Relaxed structures from a DFT study of P on Zr's site in HfZrO4 (Cmmm)

They can include metastable forms and reference structures, such as a clean host or a free molecule. Learned potentials proposed many of the starting structures, and made any amorphous part.

A periodic cell (Hf12O48PZr11, net moment 1 μB), relaxed in DD-RSH-CAM:
72
Lattice="6.855 -6.8707 0 -6.855 -6.8707 0 0 0 -9.7154" pbc="T T T"
O -1.304 -10.311 -9.711
Hf 0.133 -6.886 -9.707
Hf -3.395 -3.475 -9.682
O -2.114 -7.034 -9.407
O 0.024 -12.427 -8.103
Zr 0.055 -10.342 -8.103
O 3.455 -8.92 -8.103
O -3.258 -8.849 -8.103
O 0.1 -8.219 -8.103
P -2.919 -7.322 -8.103
Zr 3.546 -6.874 -8.103
O 0.056 -5.551 -8.103
O 3.451 -4.702 -8.103
O -3.37 -4.642 -8.103
Zr 0.024 -3.43 -8.102
O 0 -1.334 -8.103
O -2.113 -7.034 -6.799
O -1.303 -10.311 -6.495
O 1.353 -10.31 -6.468
Hf -6.792 -6.884 -6.479
Hf 0.133 -6.885 -6.499
O 2.134 -6.852 -6.489
O 4.762 -6.851 -6.464
Hf -3.396 -3.475 -6.524
O -1.285 -3.424 -6.484
O 1.378 -3.414 -6.486
Hf 3.464 -3.502 -6.418
O -4.828 -6.94 -6.273
Zr 0.025 -10.318 -4.864
O -3.361 -8.987 -4.87
O -0.002 -8.191 -4.883
Zr -3.486 -6.867 -4.883
O -0.033 -5.56 -4.904
O -3.36 -4.782 -4.882
O 3.453 -4.761 -4.859
Zr 0.017 -3.424 -4.866
O -0.021 -12.406 -4.85
O 3.452 -8.977 -4.834
Zr 3.444 -6.924 -4.848
O -0.052 -1.344 -4.834
Hf -3.394 -10.279 -3.245
O -1.305 -10.298 -3.245
O 1.359 -10.326 -3.245
O -4.739 -6.88 -3.246
O -2.088 -6.889 -3.245
Hf -0.051 -6.867 -3.246
O 2.095 -6.856 -3.245
O 4.757 -6.852 -3.245
Hf 6.836 -6.866 -3.245
Hf -3.394 -3.454 -3.245
O -1.298 -3.47 -3.245
O 1.362 -3.441 -3.246
O 3.453 -8.977 -1.656
O -0.052 -1.344 -1.656
O -0.021 -12.406 -1.641
Zr 0.025 -10.318 -1.626
O -3.362 -8.987 -1.621
O -0.002 -8.191 -1.607
Zr -3.486 -6.867 -1.607
Zr 3.444 -6.924 -1.643
O -0.032 -5.56 -1.587
O -3.36 -4.782 -1.609
O 3.453 -4.761 -1.631
Zr 0.017 -3.424 -1.625
O -4.829 -6.94 -0.218
Hf 3.463 -3.501 -0.072
O 1.353 -10.31 -0.023
Hf -6.792 -6.884 -0.011
O 2.133 -6.853 -0.002
O 4.762 -6.851 -0.027
O -1.284 -3.424 -0.007
O 1.378 -3.414 -0.004

A periodic cell (Hf12O48PZr11, charge -1), relaxed in DD-RSH-CAM:
72
Lattice="6.855 -6.8707 0 -6.855 -6.8707 0 0 0 -9.7154" pbc="T T T"
Hf -3.428 -10.267 -9.712
O -1.339 -10.267 -9.689
Hf -3.428 -3.438 -9.67
O 1.337 -3.397 -9.689
O 0.021 -12.429 -8.083
Zr 0.015 -10.325 -8.088
O 3.427 -8.883 -8.084
O 0.024 -8.215 -8.094
Zr 3.426 -6.841 -8.123
O -0.023 -5.557 -8.083
O 3.427 -4.695 -8.08
O -3.428 -4.564 -8.08
Zr -0.016 -3.454 -8.087
O -0.026 -1.343 -8.094
O -3.428 -8.884 -7.898
P -3.428 -7.259 -7.637
O -1.332 -10.335 -6.462
O 1.319 -10.276 -6.461
Hf 3.426 -10.303 -6.502
O -4.645 -7.103 -6.508
O -2.209 -7.103 -6.506
Hf 0.013 -6.905 -6.5
O 2.078 -6.844 -6.473
O 4.775 -6.844 -6.473
O 1.33 -3.464 -6.462
O -1.321 -3.405 -6.461
Hf -0.016 -0.034 -6.499
Hf 3.426 -3.505 -6.378
O 0.054 -12.43 -4.899
Zr 0.005 -10.314 -4.851
O 0.012 -8.206 -4.864
O -0.056 -5.559 -4.899
O -3.428 -4.777 -4.869
Zr -0.006 -3.444 -4.851
O -0.013 -1.335 -4.864
O -3.428 -9.009 -4.803
O 3.427 -8.959 -4.816
Zr 3.426 -6.907 -4.844
O 3.427 -4.783 -4.807
Zr -3.427 -6.872 -4.721
O -4.781 -6.878 -3.252
O -2.075 -6.878 -3.251
O 2.102 -6.83 -3.253
O 4.752 -6.83 -3.253
Hf -0.003 -13.735 -3.238
Hf -3.428 -10.297 -3.19
O -1.33 -10.312 -3.237
O 1.328 -10.338 -3.239
Hf 0.002 -6.864 -3.239
O -1.33 -3.467 -3.239
Hf -3.428 -3.439 -3.221
O 1.328 -3.441 -3.237
O 3.427 -8.946 -1.653
O 0.102 -8.215 -1.667
O -0.102 -1.345 -1.667
O -0.069 -12.397 -1.642
Zr 0.003 -10.302 -1.615
O -3.429 -8.991 -1.61
Zr 3.427 -6.882 -1.611
O 0.069 -5.526 -1.642
O -3.429 -4.727 -1.603
Zr -0.004 -3.431 -1.615
Zr -3.429 -6.837 -1.467
O 3.427 -4.73 -1.546
O -4.922 -6.948 -0.253
O -1.934 -6.947 -0.256
O 1.314 -10.302 0.001
Hf -0.013 -6.883 -0.021
O 2.124 -6.845 -0.003
O 4.729 -6.845 -0.003
O -1.315 -3.431 0.001
Hf 0.011 -0.012 -0.022

A periodic cell (Hf12O48PZr11, net moment 1 μB), relaxed in HSE06:
72
Lattice="6.855 -6.8707 0 -6.855 -6.8707 0 0 0 -9.7154" pbc="T T T"
Hf 6.735 -6.884 -9.706
Hf -3.462 -3.488 -9.679
O 1.306 -3.437 -9.709
O -4.738 -7.021 -9.413
O -0.045 -12.417 -8.103
Zr -0.023 -10.299 -8.103
O 3.401 -8.933 -8.103
O -3.579 -8.838 -8.103
O 0.006 -8.206 -8.103
P -3.897 -7.289 -8.103
Zr 3.309 -6.878 -8.103
O -0.025 -5.552 -8.103
O -3.485 -4.679 -8.103
O 3.405 -4.709 -8.103
Zr -0.057 -3.468 -8.103
O -0.094 -1.348 -8.103
O -4.738 -7.021 -6.793
O -1.382 -10.282 -6.487
O 1.291 -10.293 -6.483
Hf -0.073 -6.883 -6.483
O 4.728 -6.85 -6.492
Hf 6.735 -6.883 -6.5
O 2.082 -6.85 -6.464
Hf -3.462 -3.487 -6.528
O -1.361 -3.439 -6.466
O 1.306 -3.437 -6.498
Hf 3.39 -3.497 -6.423
O -2.047 -6.943 -6.313
O 0.042 -12.427 -4.904
Zr -0.018 -10.295 -4.866
O -3.498 -8.986 -4.869
Zr -3.373 -6.871 -4.886
Zr 3.412 -6.925 -4.851
O 0.009 -5.534 -4.854
O -3.499 -4.789 -4.88
O 3.403 -4.765 -4.862
Zr -0.025 -3.446 -4.865
O 0.009 -1.321 -4.883
O 3.403 -8.981 -4.84
O 0.042 -8.214 -4.837
O -1.367 -10.317 -3.246
O 1.301 -10.335 -3.246
Hf 3.393 -10.324 -3.245
Hf -6.805 -6.865 -3.245
O -4.768 -6.893 -3.246
O -2.109 -6.884 -3.245
Hf 0.016 -6.864 -3.245
O 2.094 -6.851 -3.245
O 4.768 -6.856 -3.245
O -1.364 -3.451 -3.245
O 1.307 -3.434 -3.245
Hf 3.392 -3.413 -3.246
O 3.403 -8.981 -1.651
O 0.043 -8.214 -1.654
O 0.042 -12.427 -1.586
Zr -0.018 -10.294 -1.625
O -3.498 -8.986 -1.622
Zr -3.374 -6.871 -1.603
Zr 3.412 -6.925 -1.64
O 0.01 -5.533 -1.637
O -3.5 -4.789 -1.611
O 3.403 -4.765 -1.629
Zr -0.025 -3.446 -1.625
O 0.009 -1.321 -1.607
O -2.046 -6.943 -0.179
Hf 3.39 -3.497 -0.068
O -1.381 -10.282 -0.004
O 1.29 -10.294 -0.007
Hf -0.072 -6.883 -0.008
O 2.083 -6.85 -0.027
O 4.728 -6.85 0.001
O -1.361 -3.439 -0.025

A periodic cell (Hf12O48PZr11, atomic moments summing to 0.7 μB), relaxed in r2SCAN:
72
Lattice="6.855 -6.8707 0 -6.855 -6.8707 0 0 0 -9.7154" pbc="T T T"
O -1.317 -10.308 -9.706
Hf 0.121 -6.882 -9.711
O 2.116 -6.848 -9.714
Hf -3.393 -3.488 -9.671
O -2.101 -7.034 -9.414
O 0.024 -12.427 -8.103
Zr 0.061 -10.338 -8.102
O -3.261 -8.855 -8.103
O 3.45 -8.931 -8.103
O 0.096 -8.21 -8.104
P -2.919 -7.32 -8.103
Zr 3.549 -6.873 -8.103
O 0.044 -5.555 -8.103
O -3.376 -4.679 -8.103
O 3.445 -4.699 -8.103
Zr 0.022 -3.429 -8.104
O -0.005 -1.329 -8.103
O -2.1 -7.034 -6.793
O -1.318 -10.308 -6.5
O 1.375 -10.308 -6.464
Hf -6.793 -6.88 -6.487
Hf 0.12 -6.882 -6.496
O 2.115 -6.848 -6.492
O 4.782 -6.847 -6.461
Hf -3.393 -3.489 -6.535
O -1.304 -3.421 -6.484
O 1.393 -3.408 -6.487
Hf 3.465 -3.504 -6.417
O -4.831 -6.937 -6.3
O -0.018 -12.411 -4.853
Zr 0.022 -10.317 -4.866
O -3.356 -8.991 -4.872
O -0.007 -8.186 -4.882
Zr -3.472 -6.867 -4.893
O -0.045 -5.561 -4.904
O -3.352 -4.778 -4.884
O 3.452 -4.761 -4.856
Zr 0.017 -3.422 -4.866
O 3.453 -8.991 -4.84
Zr 3.441 -6.926 -4.849
O -0.051 -1.334 -4.837
Hf -3.39 -10.277 -3.245
O -1.319 -10.298 -3.245
O 1.378 -10.328 -3.245
O -4.751 -6.881 -3.246
O -2.075 -6.89 -3.244
Hf -0.053 -6.864 -3.245
O 2.073 -6.855 -3.246
O 4.771 -6.851 -3.246
Hf 6.838 -6.862 -3.246
Hf -3.39 -3.457 -3.245
O -1.313 -3.468 -3.244
O 1.38 -3.439 -3.245
O 3.452 -8.99 -1.65
O -0.051 -1.334 -1.654
O -0.018 -12.411 -1.638
Zr 0.023 -10.318 -1.624
O -3.356 -8.991 -1.619
O -0.007 -8.186 -1.609
Zr -3.473 -6.867 -1.598
Zr 3.44 -6.926 -1.642
O -0.044 -5.56 -1.586
O -3.352 -4.777 -1.606
O 3.452 -4.76 -1.635
Zr 0.018 -3.421 -1.623
O -4.831 -6.938 -0.19
Hf 3.466 -3.505 -0.074
O 1.375 -10.309 -0.026
Hf -6.793 -6.881 -0.004
O 4.781 -6.847 -0.03
O -1.304 -3.42 -0.007
O 1.394 -3.408 -0.003

A periodic cell (Hf12O48PZr11, net moment 1 μB), relaxed in DD-RSH-CAM:
72
Lattice="6.855 -6.8707 0 -6.855 -6.8707 0 0 0 -9.7154" pbc="T T T"
Hf 6.718 -6.885 -9.707
Hf -3.461 -3.475 -9.677
O 1.302 -3.438 -9.709
O -4.741 -7.036 -9.405
O -0.051 -12.423 -8.103
Zr -0.021 -10.299 -8.104
O 3.4 -8.92 -8.103
O -3.601 -8.847 -8.103
O 0.003 -8.205 -8.103
P -3.931 -7.32 -8.103
Zr 3.309 -6.878 -8.103
O -0.02 -5.554 -8.103
O 3.405 -4.705 -8.103
O -3.485 -4.645 -8.103
Zr -0.058 -3.472 -8.102
O -0.094 -1.346 -8.103
O -4.741 -7.036 -6.801
O -1.378 -10.286 -6.487
O 1.284 -10.295 -6.483
Hf -0.069 -6.883 -6.481
Hf 6.719 -6.885 -6.499
O 2.089 -6.849 -6.466
O 4.72 -6.85 -6.488
Hf -3.461 -3.476 -6.529
O -1.355 -3.437 -6.466
O 1.303 -3.438 -6.497
Hf 3.39 -3.503 -6.419
O -2.028 -6.938 -6.269
O 0.035 -12.431 -4.905
Zr -0.015 -10.294 -4.866
O -3.495 -8.989 -4.872
Zr -3.363 -6.869 -4.88
O -3.498 -4.783 -4.884
O 3.403 -4.76 -4.86
Zr -0.022 -3.449 -4.866
O 0.003 -1.319 -4.883
O 3.403 -8.979 -4.835
O 0.053 -8.214 -4.835
Zr 3.408 -6.924 -4.849
O 0.022 -5.534 -4.85
O -1.362 -10.312 -3.245
O 1.297 -10.343 -3.245
Hf 3.392 -10.327 -3.245
Hf -6.804 -6.866 -3.245
O -4.767 -6.89 -3.245
O -2.111 -6.881 -3.245
Hf 0.021 -6.865 -3.245
O 2.1 -6.854 -3.245
O 4.759 -6.858 -3.245
O -1.359 -3.455 -3.246
O 1.304 -3.424 -3.246
Hf 3.391 -3.407 -3.245
O 3.403 -8.979 -1.655
O 0.053 -8.214 -1.656
O 0.036 -12.431 -1.586
Zr -0.015 -10.294 -1.624
O -3.496 -8.989 -1.619
Zr -3.363 -6.869 -1.61
Zr 3.408 -6.924 -1.641
O 0.023 -5.534 -1.641
O -3.497 -4.783 -1.607
O 3.403 -4.761 -1.631
Zr -0.022 -3.448 -1.626
O 0.003 -1.319 -1.607
O -2.028 -6.938 -0.222
Hf 3.389 -3.503 -0.072
O -1.379 -10.286 -0.004
O 1.285 -10.295 -0.008
Hf -0.068 -6.883 -0.009
O 2.089 -6.849 -0.025
O 4.719 -6.85 -0.002
O -1.354 -3.436 -0.025
